Relaxed structures: GaS

In GaS, one Ga atom in 16 was replaced by Cr, Ru or Pd. All runs used one cell of 32 atoms, in which the atoms and the lattice relaxed.

Cr substituting for Ga in GaS (P63/mmc), 1 in 16, spin-polarized, relaxed in r2SCAN+D3(BJ) (VASP):
{"group": "P3m1", "cell": {"a": 7.178, "c": 15.349}, "sites": [["Cr", "1a", 0, 0, 0.1525], ["Ga", "1a", 0, 0, 0.3196], ["Ga", "1a", 0, 0, 0.6713], ["Ga", "1a", 0, 0, 0.8299], ["Ga", "3d", 0, 0.5, 0.6713], ["Ga", "3d", 0.0002, 0.5001, 0.8299], ["Ga", "3d", 0.001, 0.5005, 0.3316], ["Ga", "3d", 0.5015, 0.003, 0.1736], ["S", "1b", "1/3", "2/3", 0.6019], ["S", "1b", "1/3", "2/3", 0.8992], ["S", "1c", "2/3", "1/3", 0.1024], ["S", "1c", "2/3", "1/3", 0.4], ["S", "3d", 0.1643, 0.3286, 0.3975], ["S", "3d", 0.1714, 0.3429, 0.1024], ["S", "3d", 0.3333, 0.1667, 0.6022], ["S", "3d", 0.3334, 0.1667, 0.8992]]}

Cr substituting for Ga in GaS (P63/mmc), 1 in 16, spin-polarized, relaxed in rev-vdW-DF2 (VASP):
{"group": "P3m1", "cell": {"a": 7.23, "c": 15.319}, "sites": [["Cr", "1a", 0, 0, 0.1502], ["Ga", "1a", 0, 0, 0.3167], ["Ga", "1a", 0, 0, 0.6703], ["Ga", "1a", 0, 0, 0.8304], ["Ga", "3d", 0.0003, 0.5001, 0.6702], ["Ga", "3d", 0.0005, 0.5002, 0.8304], ["Ga", "3d", 0.0014, 0.5007, 0.3334], ["Ga", "3d", 0.502, 0.0041, 0.1738], ["S", "1b", "1/3", "2/3", 0.5991], ["S", "1b", "1/3", "2/3", 0.9015], ["S", "1c", "2/3", "1/3", 0.1003], ["S", "1c", "2/3", "1/3", 0.4029], ["S", "3d", 0.1632, 0.3265, 0.3993], ["S", "3d", 0.1695, 0.339, 0.1016], ["S", "3d", 0.3333, 0.1667, 0.5997], ["S", "3d", 0.3335, 0.1667, 0.9012]]}

Ru substituting for Ga in GaS (P63/mmc), 1 in 16, spin-polarized, relaxed in r2SCAN+D3(BJ) (VASP):
{"group": "P3m1", "cell": {"a": 7.17, "c": 15.269}, "sites": [["Ga", "1a", 0, 0, 0.3178], ["Ga", "1a", 0, 0, 0.6715], ["Ga", "1a", 0, 0, 0.8308], ["Ga", "3d", 0.0003, 0.5002, 0.6715], ["Ga", "3d", 0.0004, 0.5002, 0.8309], ["Ga", "3d", 0.5003, 0.0005, 0.3308], ["Ga", "3d", 0.5015, 0.0031, 0.1726], ["Ru", "1a", 0, 0, 0.156], ["S", "1b", "1/3", "2/3", 0.6012], ["S", "1b", "1/3", "2/3", 0.9011], ["S", "1c", "2/3", "1/3", 0.101], ["S", "1c", "2/3", "1/3", 0.4008], ["S", "3d", 0.1635, 0.327, 0.3961], ["S", "3d", 0.1679, 0.3358, 0.1023], ["S", "3d", 0.3333, 0.1667, 0.6019], ["S", "3d", 0.3334, 0.1667, 0.9005]]}

Ru substituting for Ga in GaS (P63/mmc), 1 in 16, spin-polarized, relaxed in rev-vdW-DF2 (VASP) (doubtful):
{"group": "P3m1", "cell": {"a": 7.226, "c": 15.218}, "sites": [["Ga", "1a", 0, 0, 0.3147], ["Ga", "1a", 0, 0, 0.6707], ["Ga", "1a", 0, 0, 0.8317], ["Ga", "3d", 0.0002, 0.5001, 0.3325], ["Ga", "3d", 0.0005, 0.5003, 0.6705], ["Ga", "3d", 0.0006, 0.5003, 0.8318], ["Ga", "3d", 0.5014, 0.0029, 0.1726], ["Ru", "1a", 0, 0, 0.152], ["S", "1b", "1/3", "2/3", 0.5985], ["S", "1b", "1/3", "2/3", 0.9037], ["S", "1c", "2/3", "1/3", 0.0994], ["S", "1c", "2/3", "1/3", 0.4036], ["S", "3d", 0.1623, 0.3246, 0.3981], ["S", "3d", 0.1671, 0.3342, 0.1005], ["S", "3d", 0.3333, 0.1667, 0.5996], ["S", "3d", 0.3335, 0.1668, 0.9029]]}

Pd substituting for Ga in GaS (P63/mmc), 1 in 16, relaxed in r2SCAN+D3(BJ) (VASP):
{"group": "P3m1", "cell": {"a": 7.211, "c": 15.154}, "sites": [["Ga", "1a", 0, 0, 0.3231], ["Ga", "1a", 0, 0, 0.6706], ["Ga", "1a", 0, 0, 0.8311], ["Ga", "3d", 0.0002, 0.5001, 0.6702], ["Ga", "3d", 0.0004, 0.5002, 0.831], ["Ga", "3d", 0.5011, 0.0023, 0.1708], ["Ga", "3d", 0.5026, 0.0052, 0.3295], ["Pd", "1a", 0, 0, 0.1612], ["S", "1b", "1/3", "2/3", 0.5999], ["S", "1b", "1/3", "2/3", 0.9006], ["S", "1c", "2/3", "1/3", 0.1004], ["S", "1c", "2/3", "1/3", 0.4031], ["S", "3d", 0.1642, 0.3284, 0.3953], ["S", "3d", 0.172, 0.344, 0.1054], ["S", "3d", 0.333, 0.1665, 0.6008], ["S", "3d", 0.3334, 0.1667, 0.9004]]}

Pd substituting for Ga in GaS (P63/mmc), 1 in 16, relaxed in rev-vdW-DF2 (VASP):
{"group": "P3m1", "cell": {"a": 7.265, "c": 15.096}, "sites": [["Ga", "1a", 0, 0, 0.3231], ["Ga", "1a", 0, 0, 0.6699], ["Ga", "1a", 0, 0, 0.8324], ["Ga", "3d", 0.0001, 0.5001, 0.6694], ["Ga", "3d", 0.0004, 0.5002, 0.832], ["Ga", "3d", 0.5006, 0.0012, 0.1697], ["Ga", "3d", 0.502, 0.0039, 0.3304], ["Pd", "1a", 0, 0, 0.1595], ["S", "1b", "1/3", "2/3", 0.5975], ["S", "1b", "1/3", "2/3", 0.9033], ["S", "1c", "2/3", "1/3", 0.0984], ["S", "1c", "2/3", "1/3", 0.4048], ["S", "3d", 0.1641, 0.3281, 0.398], ["S", "3d", 0.1715, 0.3429, 0.1026], ["S", "3d", 0.333, 0.1665, 0.5984], ["S", "3d", 0.3335, 0.1668, 0.9031]]}
